Relaxed structures: Cu2GaAlS4

In Cu2GaAlS4, one Al atom in 4 was replaced by Ge or Cd. All runs used one cell of 32 atoms, in which the atoms and the lattice relaxed.

Cd substituting for Al in Cu2GaAlS4 (I-4), 1 in 4, relaxed in PBE (VASP):
{"group": "I-4", "cell": {"a": 7.589, "c": 21.512}, "sites": [["Al", "2a", 0, 0, 0], ["Al", "2c", 0, 0.5, 0.25], ["Al", "2d", 0, 0.5, 0.75], ["Cd", "2b", 0, 0, 0.5], ["Cu", "4e", 0, 0, 0.2547], ["Cu", "4f", 0, 0.5, 0.5014], ["Cu", "8g", 0.2455, 0.7539, 0.8723], ["Ga", "8g", 0.2433, 0.2505, 0.874], ["S", "8g", 0.0001, 0.2466, 0.808], ["S", "8g", 0.0006, 0.7529, 0.0618], ["S", "8g", 0.0013, 0.2564, 0.3131], ["S", "8g", 0.0032, 0.2666, 0.5688]]}
